Relaxed structures: Cu3AsSe4

Shear strain was applied to Cu3AsSe4 between [110] and [001]. The strain is the decrease of the right angle between them, in hundredths of a radian. Only the atoms relaxed in the strained cells.

Cu3AsSe4 (I-42m), relaxed in r2SCAN+D4 (our DFT code):
{"group": "I-42m", "cell": {"a": 5.54, "c": 11.0}, "sites": [["As", "2b", 0, 0, 0.5], ["Cu", "2a", 0, 0, 0], ["Cu", "4d", 0, 0.5, 0.25], ["Se", "8i", 0.246, 0.246, 0.871]]}

Cu3AsSe4 (I-42m), +1.5% shear strain between [110] and [001], relaxed in r2SCAN (our DFT code):
{"group": "Cm", "cell": {"a": 7.871, "b": 7.871, "c": 6.739, "beta": 124.87}, "sites": [["As", "2a", 0.4994, 0, 0], ["Cu", "2a", 0.4987, 0.5, 0], ["Cu", "4b", 0.4991, 0.2501, 0.5], ["Se", "2a", 0.1174, 0, 0.7419], ["Se", "2a", 0.1259, 0.5, 0.7422], ["Se", "4b", 0.1302, 0.2459, 0.2579]]}

Cu3AsSe4 (I-42m), +1.5% shear strain between [110] and [001], relaxed in PBEsol (our DFT code):
{"group": "Cm", "cell": {"a": 7.824, "b": 7.824, "c": 6.689, "beta": 124.93}, "sites": [["As", "2a", 0.4995, 0, 0.0001], ["Cu", "2a", 0.4986, 0.5, 0], ["Cu", "4b", 0.4991, 0.2499, 0.5], ["Se", "2a", 0.1123, 0, 0.739], ["Se", "2a", 0.1283, 0.5, 0.7396], ["Se", "4b", 0.1316, 0.2421, 0.2607]]}

Cu3AsSe4 (I-42m), +1.5% shear strain between [110] and [001], relaxed in r2SCAN+D4 (our DFT code):
{"group": "Cm", "cell": {"a": 7.834, "b": 7.834, "c": 6.704, "beta": 124.89}, "sites": [["As", "2a", 0.4996, 0, 0.0001], ["Cu", "2a", 0.4986, 0.5, 0], ["Cu", "4b", 0.4989, 0.2501, 0.5], ["Se", "2a", 0.1178, 0, 0.742], ["Se", "2a", 0.1258, 0.5, 0.742], ["Se", "4b", 0.1301, 0.246, 0.258]]}

Cu3AsSe4 (I-42m), +1.5% shear strain between [110] and [001], relaxed in HSE06 (our DFT code):
{"group": "Cm", "cell": {"a": 7.921, "b": 7.921, "c": 6.746, "beta": 125.09}, "sites": [["As", "2a", 0.5, 0, 0.0001], ["Cu", "2a", 0.4985, 0.5, 0.9999], ["Cu", "4b", 0.4987, 0.2504, 0.5], ["Se", "2a", 0.119, 0.5, 0.7469], ["Se", "2a", 0.1314, 0, 0.7487], ["Se", "4b", 0.1269, 0.2558, 0.2522]]}

Cu3AsSe4 (I-42m), +1.5% shear strain between [110] and [001], relaxed in LDA (CP2K):
{"group": "Cm", "cell": {"a": 7.791, "b": 7.791, "c": 6.662, "beta": 124.92}, "sites": [["As", "2a", 0.4995, 0, 0.0001], ["Cu", "2a", 0.4986, 0.5, 0.9999], ["Cu", "4b", 0.499, 0.2499, 0.5], ["Se", "2a", 0.112, 0, 0.739], ["Se", "2a", 0.1286, 0.5, 0.7394], ["Se", "4b", 0.1316, 0.2417, 0.2608]]}

Cu3AsSe4 (I-42m), +3% shear strain between [110] and [001], relaxed in r2SCAN (our DFT code):
{"group": "Cm", "cell": {"a": 7.872, "b": 7.871, "c": 6.691, "beta": 124.3}, "sites": [["As", "2a", 0.4991, 0, 0.0003], ["Cu", "2a", 0.4974, 0.5, 0.9999], ["Cu", "4b", 0.4981, 0.2501, 0.5], ["Se", "2a", 0.1179, 0, 0.7416], ["Se", "2a", 0.1267, 0.5, 0.7423], ["Se", "4b", 0.1313, 0.2458, 0.2579]]}

Cu3AsSe4 (I-42m), +3% shear strain between [110] and [001], relaxed in PBEsol (our DFT code):
{"group": "Cm", "cell": {"a": 7.825, "b": 7.824, "c": 6.641, "beta": 124.36}, "sites": [["As", "2a", 0.499, 0, 0.0003], ["Cu", "2a", 0.4972, 0.5, 0.9999], ["Cu", "4b", 0.4981, 0.2498, 0.5], ["Se", "2a", 0.1128, 0, 0.7387], ["Se", "2a", 0.1291, 0.5, 0.7398], ["Se", "4b", 0.1328, 0.242, 0.2607]]}

Cu3AsSe4 (I-42m), +3% shear strain between [110] and [001], relaxed in r2SCAN+D4 (our DFT code):
{"group": "Cm", "cell": {"a": 7.835, "b": 7.834, "c": 6.657, "beta": 124.31}, "sites": [["As", "2a", 0.4992, 0, 0.0003], ["Cu", "2a", 0.4972, 0.5, 0.9998], ["Cu", "4b", 0.4979, 0.2502, 0.5], ["Se", "2a", 0.1185, 0, 0.7419], ["Se", "2a", 0.1267, 0.5, 0.742], ["Se", "4b", 0.1313, 0.2459, 0.258]]}

Cu3AsSe4 (I-42m), +3% shear strain between [110] and [001], relaxed in HSE06 (our DFT code):
{"group": "Cm", "cell": {"a": 7.922, "b": 7.921, "c": 6.698, "beta": 124.52}, "sites": [["As", "2a", 0.4998, 0, 0], ["Cu", "2a", 0.497, 0.5, 0.9999], ["Cu", "4b", 0.4974, 0.2507, 0.5001], ["Se", "2a", 0.1199, 0.5, 0.746], ["Se", "2a", 0.1333, 0, 0.7496], ["Se", "4b", 0.1276, 0.2559, 0.2521]]}

Cu3AsSe4 (I-42m), +3% shear strain between [110] and [001], relaxed in LDA (CP2K):
{"group": "Cm", "cell": {"a": 7.792, "b": 7.791, "c": 6.614, "beta": 124.35}, "sites": [["As", "2a", 0.499, 0, 0.0003], ["Cu", "2a", 0.4972, 0.5, 0.9999], ["Cu", "4b", 0.4981, 0.2497, 0.5], ["Se", "2a", 0.1124, 0, 0.7385], ["Se", "2a", 0.1295, 0.5, 0.7397], ["Se", "4b", 0.1328, 0.2416, 0.2608]]}

Cu3AsSe4 (I-42m), +4.5% shear strain between [110] and [001], relaxed in r2SCAN (our DFT code):
{"group": "Cm", "cell": {"a": 7.873, "b": 7.871, "c": 6.643, "beta": 123.72}, "sites": [["As", "2a", 0.499, 0, 0.0007], ["Cu", "2a", 0.4961, 0.5, 0.9997], ["Cu", "4b", 0.497, 0.2502, 0.5001], ["Se", "2a", 0.1186, 0, 0.7412], ["Se", "2a", 0.1276, 0.5, 0.7423], ["Se", "4b", 0.1324, 0.2456, 0.2579]]}

Cu3AsSe4 (I-42m), +4.5% shear strain between [110] and [001], relaxed in PBEsol (our DFT code):
{"group": "Cm", "cell": {"a": 7.826, "b": 7.824, "c": 6.593, "beta": 123.78}, "sites": [["As", "2a", 0.4988, 0, 0.0007], ["Cu", "2a", 0.4961, 0.5, 0.9997], ["Cu", "4b", 0.4969, 0.2496, 0.5001], ["Se", "2a", 0.1134, 0, 0.738], ["Se", "2a", 0.1302, 0.5, 0.7401], ["Se", "4b", 0.1338, 0.2418, 0.2607]]}

Cu3AsSe4 (I-42m), +4.5% shear strain between [110] and [001], relaxed in r2SCAN+D4 (our DFT code):
{"group": "Cm", "cell": {"a": 7.836, "b": 7.834, "c": 6.609, "beta": 123.74}, "sites": [["As", "2a", 0.499, 0, 0.0007], ["Cu", "2a", 0.4958, 0.5, 0.9996], ["Cu", "4b", 0.4968, 0.2502, 0.5001], ["Se", "2a", 0.1192, 0, 0.7416], ["Se", "2a", 0.1275, 0.5, 0.742], ["Se", "4b", 0.1325, 0.2457, 0.258]]}

Cu3AsSe4 (I-42m), +4.5% shear strain between [110] and [001], relaxed in HSE06 (our DFT code):
{"group": "Cm", "cell": {"a": 7.923, "b": 7.921, "c": 6.649, "beta": 123.95}, "sites": [["As", "2a", 0.0003, 0.5, 0.0006], ["Cu", "2a", 0.4954, 0.5, 0.9994], ["Cu", "4b", 0.4959, 0.2512, 0.5002], ["Se", "2a", 0.1206, 0.5, 0.7449], ["Se", "2a", 0.1355, 0, 0.7506], ["Se", "4b", 0.1282, 0.2556, 0.2521]]}

Cu3AsSe4 (I-42m), +4.5% shear strain between [110] and [001], relaxed in LDA (CP2K):
{"group": "Cm", "cell": {"a": 7.793, "b": 7.791, "c": 6.567, "beta": 123.78}, "sites": [["As", "2a", 0.4986, 0, 0.0007], ["Cu", "2a", 0.4959, 0.5, 0.9997], ["Cu", "4b", 0.4971, 0.2495, 0.5001], ["Se", "2a", 0.1128, 0, 0.738], ["Se", "2a", 0.1303, 0.5, 0.74], ["Se", "4b", 0.1341, 0.2415, 0.2608]]}
